Relaxed structures from a DFT study of As on O's site in Al2O3 (R-3c)

They can include metastable forms and reference structures, such as a clean host or a free molecule. Learned potentials proposed many of the starting structures, and made any amorphous part.

A periodic cell (Al76AsO113, atomic moments summing to 0.6 μB), relaxed in r2SCAN:
190
Lattice="7.1392 9.6176 4.3319 11.8987 -1.3739 -4.3319 -4.7595 10.9915 -4.3319" pbc="T T T"
O 8.05 11.066 -7.703
O 7.845 8.162 -7.579
O 5.425 9.739 -7.615
Al 7.027 9.74 -6.836
Al 9.746 11.284 -6.387
Al 4.691 11.007 -6.26
Al 7.131 6.896 -6.226
O 11.315 10.948 -5.464
O 8.802 12.576 -5.459
O 8.784 4.189 -5.402
O 6.209 5.491 -5.411
O 10.985 5.485 -5.411
O 4 6.733 -5.414
O 8.799 6.659 -5.367
O 1.638 8.349 -5.42
O 6.306 8.308 -5.384
O 11.315 8.294 -5.363
O 3.804 9.612 -5.417
As 8.805 9.62 -5.417
O 1.637 10.885 -5.413
O 6.306 10.919 -5.445
O 4.004 12.488 -5.418
O 6.213 13.729 -5.415
O 10.991 13.76 -5.42
O 8.789 15.044 -5.427
Al 7.118 4.109 -4.573
Al 11.917 4.129 -4.577
Al 4.691 8.213 -4.572
Al -0.007 8.251 -4.577
Al 7.134 12.331 -4.6
Al 2.375 12.367 -4.567
Al 11.946 12.401 -4.561
Al 9.519 16.497 -4.567
Al 9.746 7.953 -4.44
Al 11.876 1.415 -4.135
Al 9.492 5.383 -4.074
Al 4.756 5.485 -4.093
Al -2.373 9.65 -4.084
Al 2.373 9.623 -4.098
Al 11.94 9.625 -4.081
Al 4.763 13.731 -4.087
Al 9.518 13.742 -4.099
Al 11.881 17.85 -4.103
Al 7.027 9.492 -3.995
O 10.224 1.269 -3.277
O 12.626 2.887 -3.27
O 5.676 4.113 -3.258
O 3.103 5.383 -3.262
O 0.73 6.979 -3.251
O 3.282 8.235 -3.256
O 0.74 9.502 -3.256
O 3.105 11.105 -3.251
O 7.845 11.071 -3.251
O -1.563 11.17 -3.344
O 10.441 12.345 -3.272
O 0.94 12.385 -3.267
O 7.867 13.615 -3.26
O -1.621 13.763 -3.326
O 10.245 15.222 -3.257
O 8.034 0.001 -3.248
O 7.86 2.847 -3.246
O 10.445 4.089 -3.239
O 7.855 5.349 -3.228
O 12.637 5.388 -3.249
O 10.276 6.847 -3.169
O 5.466 6.961 -3.225
O 12.842 8.236 -3.227
O -1.459 8.266 -3.226
O 10.334 9.442 -3.152
O 5.427 9.49 -3.213
O 12.644 11.113 -3.241
O 5.675 12.358 -3.244
O 3.117 13.634 -3.242
O 12.637 13.634 -3.247
O 5.488 15.216 -3.239
O 15.011 15.24 -3.231
O 8.059 16.481 -3.24
O 12.812 16.49 -3.249
O 10.238 17.745 -3.248
O 8.05 8.167 -3.126
Al 4.751 2.75 -2.429
Al 9.511 2.731 -2.399
Al 14.264 2.864 -2.422
Al 7.116 6.825 -2.363
Al -2.377 6.866 -2.397
Al 2.387 6.86 -2.411
Al 11.935 6.851 -2.361
Al 0.042 10.992 -2.414
Al 4.742 11.001 -2.393
Al 9.523 10.962 -2.414
Al 14.284 10.995 -2.402
Al 2.39 15.116 -2.395
Al 7.137 15.1 -2.41
Al 11.896 15.115 -2.407
Al 9.5 19.227 -2.405
Al 2.388 4.135 -1.951
Al 4.752 0.008 -1.927
Al 7.144 4.106 -1.922
Al 11.882 4.118 -1.918
Al 0.043 8.218 -1.938
Al 4.752 8.238 -1.908
Al 9.494 8.225 -1.853
Al 14.281 8.251 -1.925
Al 2.388 12.382 -1.923
Al 7.134 12.36 -1.937
Al 11.892 12.358 -1.924
Al 16.657 12.356 -1.933
Al 0.022 16.501 -1.923
Al 4.761 16.495 -1.907
Al 9.503 16.478 -1.929
O 4.025 1.516 -1.115
O 6.22 2.748 -1.09
O 1.458 2.776 -1.139
O -0.728 4.025 -1.098
O 4.046 4.034 -1.113
O 8.793 4.004 -1.076
O 1.66 5.611 -1.093
O 6.414 5.592 -1.069
O 11.181 5.588 -1.051
O 15.929 5.612 -1.082
O 3.843 6.868 -1.084
O 13.363 6.877 -1.07
O 1.68 8.122 -1.087
O 15.92 8.133 -1.091
O 4.028 9.73 -1.073
O 8.784 9.727 -1.065
O 13.542 9.728 -1.08
O 1.499 10.997 -1.082
O 6.214 10.985 -1.085
O 10.974 10.99 -1.078
O 15.726 10.988 -1.092
O 8.787 12.246 -1.1
O 13.541 12.249 -1.083
O 4.033 12.258 -1.081
O 6.409 13.848 -1.089
O 11.164 13.842 -1.094
O 1.684 13.875 -1.077
O 3.851 15.124 -1.069
O 8.588 15.106 -1.092
O 1.66 16.388 -1.072
O 6.409 16.378 -1.073
O 4.031 17.982 -1.065
O 6.216 19.236 -1.089
O 8.598 6.84 -1.027
O 6.393 8.12 -1.05
O 11.165 8.104 -1.05
Al 2.355 1.393 -0.312
Al 16.644 9.624 -0.259
Al 9.512 13.733 -0.26
Al 4.763 5.504 -0.241
Al 9.523 5.475 -0.215
Al 2.389 9.617 -0.236
Al 7.129 9.614 -0.233
Al 11.892 9.61 -0.239
Al 4.763 13.743 -0.243
Al 2.379 17.872 -0.226
Al 4.794 2.777 0.198
Al 2.386 6.889 0.228
Al 4.758 10.994 0.243
Al 9.514 10.992 0.234
Al 14.265 10.989 0.239
Al 2.4 15.131 0.249
Al 7.134 15.117 0.232
Al 7.148 6.864 0.267
Al 11.892 6.863 0.265
O 5.501 4.245 1.082
O 3.316 5.538 1.074
O 8.065 5.492 1.108
O 10.248 6.75 1.106
O 5.496 6.763 1.094
O 3.116 8.359 1.082
O 7.866 8.355 1.092
O 12.62 8.354 1.089
O 5.678 9.621 1.084
O 10.433 9.617 1.083
O 3.114 10.887 1.087
O 7.864 10.883 1.074
O 12.62 10.878 1.077
O 5.487 12.483 1.074
O 10.244 12.483 1.062
O 3.305 13.744 1.085
O 8.057 13.749 1.059
O 5.489 15.006 1.085
Al 4.758 8.25 1.924
Al 9.515 8.243 1.933
Al 7.144 12.374 1.899
Al 7.13 9.625 2.399
O 8.784 9.509 3.232
O 6.388 11.117 3.214
O 6.213 8.254 3.253

A periodic cell (Al76AsO113, charge +2, atomic moments summing to 0.7 μB), relaxed in r2SCAN:
190
Lattice="7.1392 9.6176 4.3319 11.8987 -1.3739 -4.3319 -4.7595 10.9915 -4.3319" pbc="T T T"
O 7.928 10.937 -7.751
O 7.842 8.117 -7.612
O 5.381 9.716 -7.62
Al 6.973 9.616 -6.901
Al 4.718 11.004 -6.263
Al 7.159 6.865 -6.25
As 9.139 9.842 -5.951
Al 10.139 11.838 -5.874
O 8.794 4.222 -5.402
O 6.224 5.504 -5.404
O 10.984 5.496 -5.405
O 4.031 6.75 -5.421
O 8.811 6.73 -5.393
O 11.262 8.34 -5.372
O 1.658 8.352 -5.415
O 6.435 8.379 -5.423
O 3.84 9.613 -5.417
O 6.437 10.846 -5.442
O 1.646 10.876 -5.401
O 4.029 12.473 -5.401
O 8.714 12.707 -5.4
O 10.982 13.597 -5.436
O 6.203 13.741 -5.408
O 8.793 15.079 -5.44
O 11.515 10.94 -5.347
Al 7.141 4.125 -4.556
Al 11.899 4.128 -4.582
Al 0.015 8.235 -4.575
Al 4.734 8.224 -4.581
Al 2.379 12.358 -4.563
Al 7.114 12.364 -4.581
Al 9.513 16.518 -4.572
Al 9.643 8.066 -4.448
Al 12.118 12.404 -4.415
Al -2.395 9.53 -4.156
Al 11.838 1.388 -4.133
Al 9.51 5.433 -4.079
Al 4.766 5.492 -4.081
Al 2.393 9.615 -4.095
Al 4.759 13.741 -4.083
Al 11.864 17.828 -4.122
Al 7.024 9.578 -4.033
Al 11.993 9.62 -4.036
Al 9.483 13.794 -4.041
O 7.923 11.043 -3.367
O 12.57 2.878 -3.278
O 3.115 5.376 -3.253
O 5.499 6.989 -3.262
O 3.303 8.234 -3.256
O 8.087 8.253 -3.285
O 10.297 9.488 -3.255
O 5.7 12.345 -3.257
O 10.452 12.344 -3.3
O 10.266 15.222 -3.257
O 10.235 17.741 -3.254
O 8.034 0.005 -3.239
O 10.222 1.251 -3.244
O 7.863 2.86 -3.228
O 5.679 4.123 -3.239
O 10.431 4.111 -3.233
O 7.868 5.38 -3.241
O 12.629 5.384 -3.249
O 10.266 6.921 -3.199
O 0.74 6.974 -3.247
O -1.449 8.228 -3.241
O 12.848 8.233 -3.224
O 0.748 9.492 -3.248
O 5.446 9.501 -3.239
O -1.681 10.96 -3.163
O 3.116 11.103 -3.246
O 12.684 11.11 -3.167
O 0.921 12.363 -3.238
O 3.115 13.624 -3.239
O 7.855 13.625 -3.219
O 12.685 13.647 -3.211
O -1.662 13.707 -3.247
O 5.49 15.222 -3.242
O 15.028 15.241 -3.234
O 8.064 16.48 -3.244
O 12.818 16.491 -3.245
Al 14.159 2.945 -2.493
Al 9.506 2.74 -2.395
Al 4.75 2.753 -2.405
Al -2.36 6.859 -2.394
Al 2.394 6.858 -2.417
Al 7.143 6.861 -2.405
Al 11.929 6.86 -2.374
Al 0.118 10.955 -2.37
Al 4.756 10.995 -2.389
Al 9.534 10.977 -2.411
Al 14.328 10.989 -2.362
Al 2.401 15.114 -2.4
Al 7.133 15.121 -2.391
Al 11.912 15.123 -2.39
Al 9.504 19.231 -2.407
Al 4.745 0.003 -1.9
Al 2.376 4.119 -1.932
Al 7.137 4.115 -1.914
Al 11.847 4.145 -1.912
Al 0.031 8.214 -1.936
Al 4.759 8.237 -1.922
Al 9.529 8.241 -1.867
Al 14.279 8.25 -1.918
Al 2.42 12.372 -1.913
Al 7.137 12.386 -1.913
Al 16.666 12.365 -1.925
Al 0.02 16.469 -1.946
Al 4.773 16.486 -1.927
Al 9.514 16.486 -1.924
Al 11.923 12.352 -1.846
O 6.208 2.738 -1.075
O 1.444 2.76 -1.09
O -0.737 4.018 -1.089
O 4.031 4.009 -1.084
O 8.785 4.008 -1.072
O 1.656 5.605 -1.082
O 6.415 5.605 -1.084
O 11.166 5.613 -1.063
O 15.929 5.572 -1.087
O 3.846 6.865 -1.094
O 8.597 6.868 -1.083
O 13.354 6.883 -1.072
O 1.671 8.126 -1.085
O 6.423 8.13 -1.103
O 11.176 8.133 -1.07
O 15.915 8.109 -1.097
O 4.057 9.725 -1.076
O 8.794 9.729 -1.096
O 13.557 9.729 -1.057
O 1.546 10.96 -1.072
O 6.244 10.987 -1.107
O 10.978 10.982 -1.077
O 15.737 10.998 -1.073
O 8.798 12.243 -1.112
O 4.06 12.253 -1.082
O 11.173 13.844 -1.087
O 6.415 13.856 -1.076
O 3.87 15.127 -1.07
O 8.605 15.111 -1.084
O 1.647 16.364 -1.073
O 6.42 16.378 -1.081
O 4.016 17.955 -1.093
O 6.214 19.224 -1.069
O 3.993 1.466 -1.016
O 13.562 12.258 -1.041
O 1.743 13.87 -1.05
Al 4.769 5.5 -0.259
Al 16.623 9.606 -0.264
Al 2.355 17.855 -0.252
Al 2.303 1.385 -0.205
Al 9.512 5.49 -0.231
Al 2.427 9.598 -0.231
Al 7.141 9.613 -0.244
Al 11.907 9.61 -0.218
Al 4.78 13.737 -0.232
Al 9.518 13.736 -0.244
Al 4.772 2.753 0.216
Al 2.377 6.893 0.216
Al 7.142 6.866 0.241
Al 4.773 10.991 0.249
Al 9.52 10.987 0.246
Al 7.146 15.112 0.245
Al 11.895 6.868 0.263
Al 14.265 10.998 0.271
Al 2.463 15.14 0.256
O 5.492 4.225 1.092
O 3.314 5.528 1.07
O 8.063 5.494 1.085
O 5.494 6.75 1.077
O 10.244 6.758 1.089
O 3.117 8.348 1.077
O 7.868 8.353 1.072
O 12.616 8.352 1.1
O 5.689 9.608 1.067
O 10.439 9.617 1.088
O 3.129 10.879 1.1
O 7.872 10.876 1.075
O 12.611 10.88 1.109
O 5.498 12.479 1.072
O 10.247 12.471 1.081
O 3.325 13.744 1.102
O 8.067 13.735 1.073
O 5.502 15.002 1.092
Al 4.764 8.239 1.908
Al 9.513 8.248 1.906
Al 7.14 12.361 1.908
Al 7.135 9.619 2.4
O 6.206 8.241 3.241
O 8.797 9.486 3.245
O 6.363 11.107 3.203

A periodic cell (Al76AsO113, charge +5), relaxed in r2SCAN:
190
Lattice="7.1392 9.6176 4.3319 11.8987 -1.3739 -4.3319 -4.7595 10.9915 -4.3319" pbc="T T T"
Al 7.117 9.64 -8.331
O 5.464 9.71 -7.615
O 8.052 11.019 -7.58
O 7.916 8.24 -7.498
Al 9.661 11.176 -6.389
Al 7.138 6.799 -6.29
Al 4.712 10.978 -6.3
As 7.466 9.594 -5.511
O 8.781 4.242 -5.42
O 6.216 5.494 -5.415
O 10.957 5.5 -5.403
O 4.042 6.774 -5.416
O 8.769 6.807 -5.402
O 6.362 8.282 -5.427
O 1.643 8.366 -5.412
O 11.134 8.358 -5.411
O 3.848 9.619 -5.414
O 1.644 10.883 -5.417
O 6.373 10.92 -5.405
O 11.147 10.892 -5.412
O 8.778 12.426 -5.423
O 4.039 12.458 -5.41
O 6.219 13.722 -5.408
O 10.968 13.739 -5.431
O 8.792 14.991 -5.412
Al 7.125 4.11 -4.569
Al 11.905 4.14 -4.575
Al 0.004 8.238 -4.578
Al 2.379 12.364 -4.575
Al 11.908 12.384 -4.562
Al 9.505 16.486 -4.571
Al 4.711 8.257 -4.525
Al 7.148 12.408 -4.527
Al 9.643 8.071 -4.43
Al 11.878 1.464 -4.068
Al 9.516 5.415 -4.077
Al 4.754 5.504 -4.09
Al -2.315 9.603 -4.054
Al 2.349 9.629 -4.094
Al 11.903 9.627 -4.087
Al 4.757 13.734 -4.084
Al 9.54 13.758 -4.088
Al 11.829 17.825 -4.067
O 8.039 -0.011 -3.258
O 10.237 1.24 -3.255
O 3.107 5.404 -3.251
O 0.7 9.515 -3.253
O 10.21 9.478 -3.287
O 7.914 11.064 -3.269
O 10.452 12.383 -3.255
O -1.645 13.706 -3.306
O 10.259 15.239 -3.26
O 15.024 15.246 -3.256
O 12.851 16.49 -3.265
O 7.86 2.848 -3.247
O 12.641 2.878 -3.244
O 5.687 4.137 -3.245
O 10.447 4.084 -3.249
O 7.874 5.362 -3.249
O 12.625 5.375 -3.246
O 10.247 6.91 -3.189
O 0.716 6.989 -3.249
O 5.479 7.001 -3.242
O -1.459 8.237 -3.236
O 8.06 8.22 -3.243
O 12.787 8.241 -3.243
O 3.28 8.262 -3.239
O 5.456 9.528 -3.212
O -1.683 11.149 -3.207
O 3.075 11.107 -3.245
O 12.607 11.107 -3.242
O 0.903 12.383 -3.245
O 5.704 12.357 -3.236
O 3.111 13.616 -3.24
O 7.886 13.618 -3.241
O 12.638 13.635 -3.248
O 5.495 15.21 -3.239
O 8.065 16.486 -3.248
O 10.223 17.753 -3.245
Al 7.123 9.612 -2.545
Al 9.506 2.729 -2.396
Al 4.764 2.768 -2.416
Al 14.286 2.835 -2.418
Al 7.121 6.788 -2.426
Al 11.93 6.84 -2.383
Al -2.358 6.85 -2.405
Al 2.355 6.871 -2.415
Al 0.013 10.998 -2.404
Al 4.688 11.032 -2.424
Al 9.583 11.023 -2.431
Al 14.257 10.994 -2.397
Al 2.386 15.1 -2.404
Al 7.144 15.135 -2.407
Al 11.893 15.112 -2.404
Al 9.487 19.232 -2.401
Al 4.762 0.015 -1.927
Al 7.143 4.102 -1.919
Al 11.884 4.115 -1.915
Al 2.398 4.153 -1.935
Al -0.002 8.241 -1.932
Al 9.551 8.171 -1.861
Al 4.675 8.251 -1.915
Al 14.247 8.255 -1.923
Al 2.362 12.377 -1.921
Al 7.166 12.438 -1.906
Al 11.907 12.378 -1.917
Al 16.642 12.361 -1.925
Al 0.011 16.486 -1.934
Al 4.762 16.466 -1.914
Al 9.52 16.492 -1.918
O 6.445 8.271 -1.201
O 8.657 9.681 -1.198
O 6.331 10.895 -1.204
O 4.03 1.493 -1.094
O 6.218 2.75 -1.083
O 1.435 2.764 -1.102
O -0.737 3.98 -1.082
O 4.04 4.026 -1.089
O 8.788 3.998 -1.077
O 1.647 5.613 -1.086
O 6.408 5.643 -1.08
O 11.174 5.599 -1.071
O 15.965 5.626 -1.084
O 3.832 6.884 -1.075
O 8.577 6.853 -1.056
O 13.355 6.87 -1.079
O 1.635 8.139 -1.088
O 11.164 8.131 -1.066
O 15.93 8.115 -1.108
O 13.537 9.731 -1.072
O 4.02 9.752 -1.055
O 1.434 10.999 -1.08
O 10.941 10.963 -1.093
O 15.729 10.99 -1.091
O 4.058 12.241 -1.079
O 8.801 12.242 -1.075
O 13.54 12.25 -1.078
O 1.65 13.85 -1.077
O 6.411 13.853 -1.071
O 11.17 13.855 -1.084
O 3.834 15.112 -1.065
O 8.593 15.118 -1.091
O 1.648 16.367 -1.095
O 6.403 16.382 -1.079
O 4.029 18.001 -1.068
O 6.177 19.273 -1.065
Al 2.421 1.455 -0.3
Al 16.568 9.623 -0.25
Al 2.387 17.775 -0.268
Al 4.749 5.512 -0.248
Al 9.535 5.462 -0.227
Al 2.342 9.618 -0.236
Al 11.898 9.61 -0.232
Al 4.764 13.746 -0.235
Al 9.526 13.769 -0.245
Al 7.136 9.621 -0.115
Al 4.804 2.785 0.221
Al 2.363 6.882 0.228
Al 14.247 10.999 0.248
Al 2.387 15.084 0.247
Al 7.14 15.126 0.237
Al 7.169 6.815 0.259
Al 11.901 6.858 0.255
Al 4.682 10.995 0.261
Al 9.549 11.049 0.252
O 5.501 4.267 1.073
O 3.323 5.541 1.084
O 8.074 5.484 1.102
O 10.248 6.741 1.092
O 5.523 6.825 1.086
O 3.073 8.366 1.074
O 7.871 8.357 1.085
O 12.592 8.36 1.097
O 5.676 9.618 1.082
O 10.37 9.623 1.087
O 3.073 10.882 1.092
O 7.866 10.886 1.08
O 12.595 10.881 1.078
O 5.515 12.42 1.086
O 10.251 12.499 1.086
O 3.311 13.722 1.085
O 8.072 13.759 1.072
O 5.495 14.98 1.095
Al 4.677 8.247 1.9
Al 9.549 8.196 1.919
Al 7.167 12.428 1.904
Al 7.137 9.619 2.261
O 6.348 8.346 3.382
O 8.655 9.564 3.37
O 6.442 10.966 3.365

A periodic cell (Al76AsO113, charge +4, atomic moments summing to 0.7 μB), relaxed in r2SCAN:
190
Lattice="7.1392 9.6176 4.3319 11.8987 -1.3739 -4.3319 -4.7595 10.9915 -4.3319" pbc="T T T"
O 5.412 9.723 -7.597
O 8.037 10.952 -7.553
O 7.879 8.171 -7.532
Al 6.972 9.575 -6.812
Al 4.726 11.007 -6.259
Al 7.16 6.877 -6.234
As 9.213 10.744 -6.019
O 8.794 4.251 -5.409
O 6.224 5.525 -5.399
O 10.976 5.506 -5.391
O 4.03 6.77 -5.415
O 8.807 6.79 -5.393
O 1.646 8.361 -5.41
O 6.461 8.4 -5.397
O 11.145 8.401 -5.412
O 3.835 9.629 -5.403
O 1.631 10.899 -5.388
O 6.442 10.85 -5.416
O 4.045 12.48 -5.397
O 8.731 12.51 -5.404
O 11.076 13.639 -5.434
O 6.209 13.744 -5.397
O 8.826 14.962 -5.406
O 11.34 11.011 -5.349
Al 7.154 4.147 -4.566
Al 11.902 4.128 -4.566
Al -0.003 8.237 -4.574
Al 4.729 8.245 -4.563
Al 2.414 12.363 -4.596
Al 9.506 16.487 -4.555
Al 7.074 12.381 -4.529
Al 9.608 8.124 -4.448
Al 11.926 12.374 -4.181
Al 11.866 1.397 -4.11
Al 4.748 5.522 -4.076
Al 9.527 5.46 -4.07
Al -2.384 9.589 -4.108
Al 2.372 9.61 -4.092
Al 11.952 9.613 -4.051
Al 4.75 13.753 -4.075
Al 11.862 17.846 -4.105
Al 7.031 9.617 -3.999
Al 9.469 13.751 -4.025
O 5.696 4.143 -3.275
O 8.081 8.28 -3.287
O 10.245 9.53 -3.297
O -1.627 11.079 -3.282
O 7.877 11.077 -3.29
O -1.483 13.744 -3.305
O 10.268 15.205 -3.253
O 8.049 0.008 -3.23
O 10.249 1.25 -3.228
O 12.617 2.842 -3.244
O 7.885 2.872 -3.24
O 10.451 4.112 -3.234
O 3.093 5.396 -3.249
O 7.875 5.399 -3.238
O 12.637 5.363 -3.223
O 0.718 6.979 -3.24
O 5.491 7.003 -3.249
O 10.26 6.955 -3.204
O -1.456 8.248 -3.232
O 3.289 8.246 -3.243
O 12.819 8.23 -3.239
O 0.731 9.495 -3.245
O 5.434 9.515 -3.228
O 3.067 11.122 -3.237
O 0.803 12.443 -3.222
O 5.664 12.354 -3.237
O 10.413 12.389 -3.183
O 3.08 13.615 -3.227
O 7.837 13.615 -3.224
O 12.67 13.648 -3.165
O 5.469 15.222 -3.222
O 15.018 15.26 -3.231
O 8.061 16.465 -3.243
O 12.829 16.509 -3.238
O 10.235 17.738 -3.241
O 12.63 11.084 -3.132
Al 4.758 2.754 -2.592
Al 9.523 2.75 -2.396
Al 14.228 2.777 -2.443
Al -2.366 6.877 -2.394
Al 2.366 6.873 -2.406
Al 7.136 6.877 -2.404
Al 11.92 6.851 -2.372
Al -0.002 10.915 -2.413
Al 4.742 10.995 -2.376
Al 9.498 10.985 -2.371
Al 14.307 10.98 -2.362
Al 2.449 15.146 -2.404
Al 7.12 15.116 -2.382
Al 11.906 15.146 -2.373
Al 9.513 19.228 -2.406
Al -0.032 13.715 -2.162
Al 4.754 -0.024 -1.941
Al 2.358 4.131 -1.936
Al 7.161 4.136 -1.938
Al 11.888 4.121 -1.905
Al 0.002 8.223 -1.926
Al 9.523 8.238 -1.863
Al 14.277 8.239 -1.911
Al 4.739 8.251 -1.913
Al 2.44 12.323 -1.896
Al 7.119 12.375 -1.885
Al 16.664 12.374 -1.911
Al 4.769 16.498 -1.91
Al 9.505 16.49 -1.913
Al 0.006 16.561 -1.913
Al 11.906 12.363 -1.719
O 4.008 1.486 -1.157
O 4.057 4.063 -1.176
O 6.248 2.725 -1.147
O -0.725 4.013 -1.074
O 8.786 4.011 -1.062
O 1.655 5.604 -1.063
O 6.401 5.592 -1.063
O 11.175 5.598 -1.061
O 15.916 5.605 -1.07
O 3.822 6.889 -1.08
O 8.586 6.87 -1.084
O 13.355 6.861 -1.071
O 1.636 8.133 -1.071
O 6.406 8.131 -1.09
O 11.174 8.13 -1.08
O 15.924 8.128 -1.085
O 4.022 9.738 -1.074
O 8.779 9.725 -1.085
O 13.563 9.722 -1.065
O 1.457 10.984 -1.086
O 6.213 10.985 -1.081
O 10.959 10.973 -1.052
O 15.743 11 -1.072
O 8.772 12.244 -1.079
O 4.037 12.26 -1.061
O 1.539 13.807 -1.099
O 6.397 13.854 -1.063
O 3.806 15.103 -1.067
O 8.587 15.112 -1.081
O 1.641 16.354 -1.075
O 6.401 16.374 -1.068
O 4.015 17.969 -1.067
O 6.211 19.227 -1.08
O 1.478 2.741 -1.038
O 13.571 12.26 -1.032
O 11.166 13.868 -1.045
Al 4.737 5.545 -0.278
Al 2.396 1.344 -0.241
Al 9.522 5.497 -0.231
Al 2.387 9.601 -0.227
Al 7.126 9.614 -0.228
Al 11.91 9.594 -0.234
Al 16.641 9.616 -0.249
Al 4.763 13.741 -0.212
Al 9.492 13.747 -0.236
Al 2.367 17.868 -0.234
Al 4.763 2.774 -0.139
Al 2.369 6.876 0.247
Al 7.143 6.876 0.24
Al 11.898 6.857 0.263
Al 4.756 10.988 0.266
Al 9.499 10.974 0.261
Al 14.295 10.996 0.262
Al 7.13 15.113 0.258
Al 2.412 15.159 0.29
O 5.485 4.095 1.12
O 3.329 5.487 1.095
O 8.059 5.507 1.087
O 5.488 6.727 1.089
O 10.242 6.754 1.09
O 3.108 8.348 1.088
O 12.625 8.347 1.093
O 7.862 8.353 1.087
O 5.679 9.614 1.088
O 10.435 9.605 1.084
O 3.101 10.879 1.09
O 7.86 10.876 1.098
O 12.628 10.869 1.057
O 5.478 12.476 1.101
O 10.226 12.48 1.057
O 3.278 13.742 1.084
O 8.053 13.735 1.098
O 5.476 15.004 1.097
Al 9.513 8.24 1.921
Al 4.754 8.261 1.921
Al 7.13 12.359 1.927
Al 7.138 9.612 2.413
O 6.208 8.238 3.256
O 8.782 9.499 3.265
O 6.417 11.098 3.277

A periodic cell (Al32AsO47, charge +1), relaxed in r2SCAN:
80
Lattice="-4.7595 -8.2436 0 -9.5189 0 0 -4.7595 -2.7479 -8.6638" pbc="T T T"
Al -14.253 -8.196 -8.436
Al -9.547 -8.198 -8.436
Al -11.916 -4.093 -8.391
Al -7.163 -4.11 -8.449
O -8.614 -9.546 -7.666
O -15.909 -8.205 -7.655
O -13.372 -9.602 -7.608
O -11.199 -8.332 -7.608
O -13.545 -6.712 -7.572
O -8.802 -6.714 -7.603
O -10.988 -5.461 -7.563
O -6.21 -5.437 -7.594
O -8.798 -4.215 -7.6
O -11.148 -2.581 -7.597
O -6.477 -2.614 -7.631
O -13.543 -4.152 -7.498
Al -7.152 -6.74 -6.753
Al -4.88 -2.615 -6.808
Al -11.902 -6.859 -6.735
Al -9.502 -2.752 -6.735
Al -16.428 -9.3 -6.403
Al -11.973 -9.594 -6.274
Al -9.526 -5.507 -6.276
Al -14.267 -5.456 -6.226
O -14.875 -9.653 -5.466
O -10.364 -9.699 -5.463
O -7.856 -8.026 -5.478
O -12.626 -8.126 -5.405
O -10.437 -6.882 -5.416
O -15.194 -6.847 -5.413
O -12.612 -5.657 -5.379
O -7.899 -5.604 -5.423
O -10.177 -4.052 -5.379
O -5.607 -4.061 -5.382
O -8.069 -2.754 -5.416
As -12.638 -2.598 -5.265
Al -9.51 -8.293 -4.645
Al -14.258 -8.211 -4.558
Al -7.237 -4.162 -4.573
Al -11.717 -4.393 -4.418
Al -11.881 -6.986 -4.081
Al -7.139 -6.884 -4.097
Al -9.495 -2.736 -4.081
Al -4.956 -2.995 -4.018
O -3.852 -1.518 -3.596
O -6.218 -8.279 -3.278
O -10.912 -8.325 -3.238
O -8.79 -7.066 -3.241
O -13.535 -7.02 -3.23
O -11.143 -5.519 -3.184
O -6.433 -5.407 -3.231
O -8.609 -4.152 -3.242
O -3.853 -4.212 -3.166
O -6.493 -2.888 -3.197
O -8.779 -1.268 -3.23
O -11.066 -2.938 -3.134
Al -4.779 -5.552 -2.381
Al -9.495 -5.518 -2.391
Al -7.153 -1.389 -2.371
Al -2.339 -1.42 -2.419
Al -14.282 -8.261 -1.926
Al -9.574 -8.17 -1.859
Al -11.911 -4.127 -1.853
Al -7.16 -4.129 -1.899
O -7.9 -8.382 -1.153
O -12.622 -8.364 -1.084
O -5.512 -6.773 -1.107
O -10.271 -6.733 -1.058
O -12.839 -5.491 -1.08
O -8.075 -5.507 -1.09
O -10.233 -4.233 -1.073
O -5.515 -4.225 -1.068
O -3.124 -2.623 -1.095
O -10.443 -1.358 -1.068
O -5.659 -1.372 -1.111
O -7.879 -2.624 -1.043
Al -11.948 -6.857 -0.282
Al -7.153 -6.874 -0.267
Al -9.535 -2.739 -0.232
Al -4.774 -2.733 -0.243

A periodic cell (Al32AsO47, charge +1), relaxed in r2SCAN:
80
Lattice="-4.7595 -8.2436 0 -9.5189 0 0 -4.7595 -2.7479 -8.6638" pbc="T T T"
Al -7.157 -4.11 -8.46
Al -14.251 -8.211 -8.441
Al -9.54 -8.198 -8.443
Al -11.888 -4.091 -8.4
O -8.613 -9.544 -7.661
O -15.902 -8.212 -7.654
O -13.369 -9.595 -7.599
O -11.193 -8.334 -7.603
O -13.546 -6.696 -7.584
O -8.784 -6.72 -7.603
O -10.978 -5.465 -7.558
O -6.178 -5.426 -7.596
O -8.784 -4.224 -7.603
O -11.109 -2.576 -7.639
O -6.488 -2.612 -7.636
O -13.459 -4.073 -7.372
Al -7.131 -6.744 -6.754
Al -4.929 -2.575 -6.811
Al -11.898 -6.861 -6.736
Al -9.491 -2.76 -6.745
Al -16.438 -9.313 -6.401
Al -11.981 -9.587 -6.267
Al -9.505 -5.524 -6.278
Al -14.26 -5.447 -6.207
O -14.898 -9.671 -5.456
O -10.361 -9.696 -5.454
O -7.848 -8.057 -5.464
O -12.639 -8.135 -5.407
O -15.19 -6.85 -5.416
O -10.431 -6.892 -5.416
O -12.607 -5.692 -5.365
O -7.875 -5.61 -5.426
O -10.134 -4.076 -5.375
O -5.603 -4.046 -5.377
As -12.618 -2.763 -5.431
O -8.065 -2.749 -5.417
Al -9.502 -8.294 -4.621
Al -14.267 -8.219 -4.555
Al -7.22 -4.154 -4.564
Al -11.675 -4.431 -4.434
Al -11.894 -6.999 -4.079
Al -7.139 -6.882 -4.096
Al -9.491 -2.739 -4.09
Al -4.921 -2.914 -4.021
O -3.961 -1.405 -3.431
O -6.221 -8.277 -3.274
O -10.943 -8.313 -3.237
O -13.545 -7.02 -3.23
O -8.786 -7.039 -3.25
O -11.146 -5.528 -3.178
O -6.435 -5.406 -3.23
O -3.854 -4.197 -3.171
O -8.611 -4.145 -3.232
O -11.114 -2.92 -3.203
O -6.486 -2.883 -3.197
O -8.787 -1.273 -3.23
Al -9.493 -5.534 -2.392
Al -4.783 -5.543 -2.39
Al -7.158 -1.386 -2.373
Al -2.374 -1.407 -2.433
Al -14.287 -8.258 -1.925
Al -9.547 -8.22 -1.909
Al -11.932 -4.13 -1.877
Al -7.155 -4.123 -1.901
O -12.632 -8.369 -1.077
O -7.886 -8.375 -1.137
O -10.249 -6.755 -1.076
O -5.513 -6.77 -1.102
O -12.837 -5.497 -1.085
O -8.073 -5.496 -1.084
O -10.252 -4.245 -1.096
O -5.511 -4.224 -1.066
O -3.111 -2.627 -1.09
O -10.43 -1.368 -1.065
O -5.671 -1.381 -1.103
O -7.889 -2.619 -1.028
Al -11.928 -6.865 -0.296
Al -7.156 -6.869 -0.268
Al -9.553 -2.783 -0.269
Al -4.767 -2.734 -0.244
